Relaxed structures: In2AlNAs2

Shear strain was applied to In2AlNAs2 between [001] and [010]. The strain is the decrease of the right angle between them, in hundredths of a radian. Indices refer to the conventional cell of the ordered crystal (Imm2). Only the atoms relaxed in the strained cells.

In2AlNAs2 (Imm2), relaxed in LDA (CP2K):
{"group": "Imm2", "cell": {"a": 3.778, "b": 4.031, "c": 16.251}, "sites": [["Al", "2b", 0, 0.5, 0.7751], ["As", "2a", 0, 0, 0.6933], ["As", "2a", 0, 0, 0.9908], ["In", "2b", 0, 0.5, 0.0875], ["In", "2b", 0, 0.5, 0.3841], ["N", "2a", 0, 0, 0.3192]]}

In2AlNAs2 (Imm2), +1.2% shear strain between [001] and [010], relaxed in r2SCAN (VASP):
{"group": "Cm", "cell": {"a": 16.877, "b": 3.827, "c": 4.045, "beta": 103.18}, "sites": [["Al", "2a", 0.2255, 0, 0.7246], ["As", "2a", 0.0095, 0, 0.0082], ["As", "2a", 0.3076, 0, 0.3038], ["In", "2a", 0.1145, 0.5, 0.1181], ["In", "2a", 0.4122, 0.5, 0.4143], ["N", "2a", 0.1806, 0.5, 0.6811]]}

In2AlNAs2 (Imm2), +1.2% shear strain between [001] and [010], relaxed in PBEsol (VASP):
{"group": "Cm", "cell": {"a": 16.777, "b": 3.811, "c": 4.059, "beta": 103.31}, "sites": [["Al", "2a", 0.2758, 0.5, 0.277], ["As", "2a", 0.1931, 0.5, 0.6972], ["As", "2a", 0.4905, 0.5, 0.9914], ["In", "2a", 0.0874, 0, 0.5848], ["In", "2a", 0.384, 0, 0.8808], ["N", "2a", 0.3192, 0, 0.3189]]}

In2AlNAs2 (Imm2), +1.2% shear strain between [001] and [010], relaxed in LDA (CP2K):
{"group": "Cm", "cell": {"a": 16.693, "b": 3.777, "c": 4.033, "beta": 103.29}, "sites": [["Al", "2a", 0.2248, 0, 0.7237], ["As", "2a", 0.0092, 0, 0.0082], ["As", "2a", 0.3066, 0, 0.3027], ["In", "2a", 0.1159, 0.5, 0.1192], ["In", "2a", 0.4125, 0.5, 0.415], ["N", "2a", 0.1808, 0.5, 0.6812]]}

In2AlNAs2 (Imm2), +2.4% shear strain between [001] and [010], relaxed in r2SCAN (VASP):
{"group": "Cm", "cell": {"a": 16.831, "b": 3.827, "c": 4.045, "beta": 102.53}, "sites": [["Al", "2a", 0.2255, 0, 0.7237], ["As", "2a", 0.0095, 0, 0.0066], ["As", "2a", 0.3076, 0, 0.3002], ["In", "2a", 0.1145, 0.5, 0.1217], ["In", "2a", 0.4122, 0.5, 0.4161], ["N", "2a", 0.1806, 0.5, 0.6817]]}

In2AlNAs2 (Imm2), +2.4% shear strain between [001] and [010], relaxed in PBEsol (VASP):
{"group": "Cm", "cell": {"a": 16.73, "b": 3.811, "c": 4.059, "beta": 102.66}, "sites": [["Al", "2a", 0.2758, 0.5, 0.2778], ["As", "2a", 0.1931, 0.5, 0.7008], ["As", "2a", 0.4905, 0.5, 0.9929], ["In", "2a", 0.0875, 0, 0.583], ["In", "2a", 0.384, 0, 0.8771], ["N", "2a", 0.3192, 0, 0.3184]]}

In2AlNAs2 (Imm2), +2.4% shear strain between [001] and [010], relaxed in LDA (CP2K):
{"group": "Cm", "cell": {"a": 16.647, "b": 3.777, "c": 4.033, "beta": 102.64}, "sites": [["Al", "2a", 0.2248, 0, 0.7226], ["As", "2a", 0.0092, 0, 0.007], ["As", "2a", 0.3067, 0, 0.2989], ["In", "2a", 0.1159, 0.5, 0.1226], ["In", "2a", 0.4125, 0.5, 0.4172], ["N", "2a", 0.1808, 0.5, 0.6816]]}

In2AlNAs2 (Imm2), +3.6% shear strain between [001] and [010], relaxed in r2SCAN (VASP):
{"group": "Cm", "cell": {"a": 16.785, "b": 3.827, "c": 4.045, "beta": 101.87}, "sites": [["Al", "2a", 0.2255, 0, 0.7227], ["As", "2a", 0.0096, 0, 0.0054], ["As", "2a", 0.3076, 0, 0.2965], ["In", "2a", 0.1145, 0.5, 0.1251], ["In", "2a", 0.4121, 0.5, 0.4182], ["N", "2a", 0.1806, 0.5, 0.6821]]}

In2AlNAs2 (Imm2), +3.6% shear strain between [001] and [010], relaxed in PBEsol (VASP):
{"group": "Cm", "cell": {"a": 16.684, "b": 3.811, "c": 4.059, "beta": 102.01}, "sites": [["Al", "2a", 0.2242, 0, 0.7206], ["As", "2a", 0.0096, 0, 0.0069], ["As", "2a", 0.3069, 0, 0.2948], ["In", "2a", 0.116, 0.5, 0.1258], ["In", "2a", 0.4125, 0.5, 0.4203], ["N", "2a", 0.1808, 0.5, 0.6816]]}

In2AlNAs2 (Imm2), +3.6% shear strain between [001] and [010], relaxed in LDA (CP2K):
{"group": "Cm", "cell": {"a": 16.601, "b": 3.777, "c": 4.034, "beta": 101.99}, "sites": [["Al", "2a", 0.2248, 0, 0.7211], ["As", "2a", 0.0093, 0, 0.0066], ["As", "2a", 0.3067, 0, 0.2948], ["In", "2a", 0.1159, 0.5, 0.1256], ["In", "2a", 0.4124, 0.5, 0.4202], ["N", "2a", 0.1809, 0.5, 0.6818]]}
